Relaxed structures: Sc5Si3

In Sc5Si3, one Sc atom in 30 (8-fold site) was replaced by Ti, Zr or Hf. All runs used one cell of 48 atoms, in which the atoms and the lattice relaxed.

Sc5Si3 (P63/mcm), relaxed in r2SCAN:
{"group": "P6_3/mcm", "cell": {"a": 7.887, "c": 5.834}, "sites": [["Sc", "4d", "1/3", "2/3", 0], ["Sc", "6g", 0, 0.2419, 0.25], ["Si", "6g", 0, 0.3944, 0.75]]}

Sc5Si3 (started in P63/mcm), relaxed in HSE06:
{"group": "P-31m", "cell": {"a": 7.869, "c": 5.826}, "sites": [["Sc", "2c", "1/3", "2/3", 0], ["Sc", "2d", "1/3", "2/3", 0.5], ["Sc", "6k", 0, 0.241, 0.25], ["Si", "6k", 0, 0.395, 0.7499]]}

Sc5Si3 (started in P63/mcm), relaxed in HISS:
{"group": "P-31m", "cell": {"a": 7.855, "c": 5.818}, "sites": [["Sc", "2c", "1/3", "2/3", 0], ["Sc", "2d", "1/3", "2/3", 0.5], ["Sc", "6k", 0, 0.2411, 0.25], ["Si", "6k", 0, 0.395, 0.75]]}

Ti substituting for Sc (8-fold site) in Sc5Si3 (P63/mcm), 1 in 30, relaxed in r2SCAN:
{"group": "R32", "cell": {"a": 13.635, "c": 17.416}, "sites": [["Sc", "3a", 0, 0, 0], ["Sc", "6c", 0, 0, 0.1672], ["Sc", "6c", 0, 0, 0.336], ["Sc", "9d", 0, 0.3347, 0], ["Sc", "9e", 0, 0.3361, 0.5], ["Sc", "18f", 0.0799, 0.8276, 0.7494], ["Sc", "18f", 0.08, 0.5854, 0.7502], ["Sc", "18f", 0.0802, 0.8289, 0.418], ["Si", "18f", 0.0687, 0.1993, 0.5782], ["Si", "18f", 0.0702, 0.2013, 0.2504], ["Si", "18f", 0.0709, 0.2021, 0.9174], ["Ti", "3b", 0, 0, 0.5]]}

Ti substituting for Sc (8-fold site) in Sc5Si3 (P63/mcm), 1 in 30, relaxed in PBEsol:
{"group": "R32", "cell": {"a": 13.527, "c": 17.176}, "sites": [["Sc", "3a", 0, 0, 0], ["Sc", "6c", 0, 0, 0.1671], ["Sc", "6c", 0, 0, 0.3358], ["Sc", "9d", 0, 0.3347, 0], ["Sc", "9e", 0, 0.3365, 0.5], ["Sc", "18f", 0.0798, 0.5854, 0.7502], ["Sc", "18f", 0.0799, 0.8274, 0.7494], ["Sc", "18f", 0.0801, 0.8284, 0.4177], ["Si", "18f", 0.0677, 0.1986, 0.578], ["Si", "18f", 0.0695, 0.2009, 0.2503], ["Si", "18f", 0.0701, 0.2016, 0.9175], ["Ti", "3b", 0, 0, 0.5]]}

Ti substituting for Sc (8-fold site) in Sc5Si3 (P63/mcm), 1 in 30, relaxed in HSE06:
{"group": "R32", "cell": {"a": 13.6, "c": 17.395}, "sites": [["Sc", "3a", 0, 0, 0], ["Sc", "6c", 0, 0, 0.1672], ["Sc", "6c", 0, 0, 0.3362], ["Sc", "9d", 0, 0.3348, 0], ["Sc", "9e", 0, 0.3357, 0.5], ["Sc", "18f", 0.0794, 0.827, 0.7492], ["Sc", "18f", 0.0795, 0.5858, 0.7503], ["Sc", "18f", 0.0798, 0.8287, 0.4182], ["Si", "18f", 0.0683, 0.1992, 0.5781], ["Si", "18f", 0.0697, 0.2009, 0.2503], ["Si", "18f", 0.0705, 0.2019, 0.9173], ["Ti", "3b", 0, 0, 0.5]]}

Ti substituting for Sc (8-fold site) in Sc5Si3 (P63/mcm), 1 in 30, relaxed in HISS:
{"group": "R32", "cell": {"a": 13.575, "c": 17.368}, "sites": [["Sc", "3a", 0, 0, 0], ["Sc", "6c", 0, 0, 0.1671], ["Sc", "6c", 0, 0, 0.3363], ["Sc", "9d", 0, 0.3349, 0], ["Sc", "9e", 0, 0.3357, 0.5], ["Sc", "18f", 0.0794, 0.827, 0.7491], ["Sc", "18f", 0.0795, 0.5857, 0.7503], ["Sc", "18f", 0.0798, 0.8291, 0.4184], ["Si", "18f", 0.0684, 0.1994, 0.5779], ["Si", "18f", 0.0697, 0.2009, 0.2503], ["Si", "18f", 0.0704, 0.2019, 0.9174], ["Ti", "3b", 0, 0, 0.5]]}

Zr substituting for Sc (8-fold site) in Sc5Si3 (P63/mcm), 1 in 30, relaxed in r2SCAN:
{"group": "R32", "cell": {"a": 13.663, "c": 17.498}, "sites": [["Sc", "3a", 0, 0, 0], ["Sc", "6c", 0, 0, 0.1667], ["Sc", "6c", 0, 0, 0.333], ["Sc", "9d", 0, 0.3333, 0], ["Sc", "9e", 0, 0.3331, 0.5], ["Sc", "18f", 0.0802, 0.8277, 0.7499], ["Sc", "18f", 0.0806, 0.8284, 0.4172], ["Sc", "18f", 0.0806, 0.8283, 0.0832], ["Si", "18f", 0.0701, 0.2018, 0.2499], ["Si", "18f", 0.0706, 0.202, 0.583], ["Si", "18f", 0.0707, 0.202, 0.9165], ["Zr", "3b", 0, 0, 0.5]]}

Zr substituting for Sc (8-fold site) in Sc5Si3 (P63/mcm), 1 in 30, relaxed in PBEsol:
{"group": "R32", "cell": {"a": 13.556, "c": 17.256}, "sites": [["Sc", "3a", 0, 0, 0], ["Sc", "6c", 0, 0, 0.1667], ["Sc", "6c", 0, 0, 0.3328], ["Sc", "9d", 0, 0.3331, 0], ["Sc", "9e", 0, 0.3331, 0.5], ["Sc", "18f", 0.0802, 0.8275, 0.7499], ["Sc", "18f", 0.0805, 0.8281, 0.0831], ["Sc", "18f", 0.0805, 0.8282, 0.4171], ["Si", "18f", 0.0693, 0.2015, 0.2499], ["Si", "18f", 0.0698, 0.2015, 0.5832], ["Si", "18f", 0.0699, 0.2016, 0.9164], ["Zr", "3b", 0, 0, 0.5]]}

Zr substituting for Sc (8-fold site) in Sc5Si3 (P63/mcm), 1 in 30, relaxed in HSE06:
{"group": "R32", "cell": {"a": 13.629, "c": 17.475}, "sites": [["Sc", "3a", 0, 0, 0], ["Sc", "6c", 0, 0, 0.1668], ["Sc", "6c", 0, 0, 0.3333], ["Sc", "9d", 0, 0.3333, 0], ["Sc", "9e", 0, 0.3329, 0.5], ["Sc", "18f", 0.0798, 0.8271, 0.7498], ["Sc", "18f", 0.0802, 0.828, 0.4173], ["Sc", "18f", 0.0803, 0.8275, 0.0833], ["Si", "18f", 0.0695, 0.2015, 0.2499], ["Si", "18f", 0.07, 0.2018, 0.5828], ["Si", "18f", 0.0703, 0.2017, 0.9164], ["Zr", "3b", 0, 0, 0.5]]}

Zr substituting for Sc (8-fold site) in Sc5Si3 (P63/mcm), 1 in 30, relaxed in HISS:
{"group": "R32", "cell": {"a": 13.605, "c": 17.45}, "sites": [["Sc", "3a", 0, 0, 0], ["Sc", "6c", 0, 0, 0.1668], ["Sc", "6c", 0, 0, "1/3"], ["Sc", "9d", 0, 0.3334, 0], ["Sc", "9e", 0, 0.3329, 0.5], ["Sc", "18f", 0.0798, 0.8272, 0.7497], ["Sc", "18f", 0.0803, 0.8282, 0.4174], ["Sc", "18f", 0.0803, 0.8276, 0.0833], ["Si", "18f", 0.0695, 0.2015, 0.2498], ["Si", "18f", 0.07, 0.2019, 0.5827], ["Si", "18f", 0.0704, 0.2017, 0.9164], ["Zr", "3b", 0, 0, 0.5]]}

Hf substituting for Sc (8-fold site) in Sc5Si3 (P63/mcm), 1 in 30, relaxed in r2SCAN:
{"group": "R32", "cell": {"a": 13.654, "c": 17.483}, "sites": [["Hf", "3b", 0, 0, 0.5], ["Sc", "3a", 0, 0, 0], ["Sc", "6c", 0, 0, 0.1665], ["Sc", "6c", 0, 0, 0.333], ["Sc", "9d", 0, 0.334, 0], ["Sc", "9e", 0, 0.3339, 0.5], ["Sc", "18f", 0.0802, 0.8277, 0.7499], ["Sc", "18f", 0.0804, 0.8284, 0.4174], ["Sc", "18f", 0.0808, 0.5859, 0.7498], ["Si", "18f", 0.07, 0.201, 0.5818], ["Si", "18f", 0.0702, 0.2017, 0.2498], ["Si", "18f", 0.0707, 0.2021, 0.9169]]}

Hf substituting for Sc (8-fold site) in Sc5Si3 (P63/mcm), 1 in 30, relaxed in PBEsol:
{"group": "R32", "cell": {"a": 13.547, "c": 17.245}, "sites": [["Hf", "3b", 0, 0, 0.5], ["Sc", "3a", 0, 0, 0], ["Sc", "6c", 0, 0, 0.1665], ["Sc", "6c", 0, 0, 0.3328], ["Sc", "9d", 0, 0.3338, 0], ["Sc", "9e", 0, 0.3338, 0.5], ["Sc", "18f", 0.0802, 0.8275, 0.7499], ["Sc", "18f", 0.0804, 0.8281, 0.4172], ["Sc", "18f", 0.0806, 0.828, 0.0831], ["Si", "18f", 0.0693, 0.2007, 0.5822], ["Si", "18f", 0.0694, 0.2014, 0.2497], ["Si", "18f", 0.0699, 0.2017, 0.9168]]}

Hf substituting for Sc (8-fold site) in Sc5Si3 (P63/mcm), 1 in 30, relaxed in HSE06:
{"group": "R32", "cell": {"a": 13.623, "c": 17.464}, "sites": [["Hf", "3b", 0, 0, 0.5], ["Sc", "3a", 0, 0, 0], ["Sc", "6c", 0, 0, 0.1666], ["Sc", "6c", 0, 0, 0.3332], ["Sc", "9d", 0, 0.3339, 0], ["Sc", "9e", 0, 0.3335, 0.5], ["Sc", "18f", 0.0798, 0.8271, 0.7498], ["Sc", "18f", 0.0801, 0.8279, 0.4174], ["Sc", "18f", 0.0804, 0.5863, 0.7499], ["Si", "18f", 0.0697, 0.2011, 0.582], ["Si", "18f", 0.0697, 0.2014, 0.2497], ["Si", "18f", 0.0703, 0.2019, 0.9168]]}

Hf substituting for Sc (8-fold site) in Sc5Si3 (P63/mcm), 1 in 30, relaxed in HISS:
{"group": "R32", "cell": {"a": 13.598, "c": 17.436}, "sites": [["Hf", "3b", 0, 0, 0.5], ["Sc", "3a", 0, 0, 0], ["Sc", "6c", 0, 0, 0.1666], ["Sc", "6c", 0, 0, 0.3333], ["Sc", "9d", 0, 0.334, 0], ["Sc", "9e", 0, 0.3336, 0.5], ["Sc", "18f", 0.0798, 0.8272, 0.7498], ["Sc", "18f", 0.0802, 0.8281, 0.4175], ["Sc", "18f", 0.0804, 0.5862, 0.7499], ["Si", "18f", 0.0696, 0.201, 0.5818], ["Si", "18f", 0.0697, 0.2014, 0.2497], ["Si", "18f", 0.0703, 0.2019, 0.9168]]}
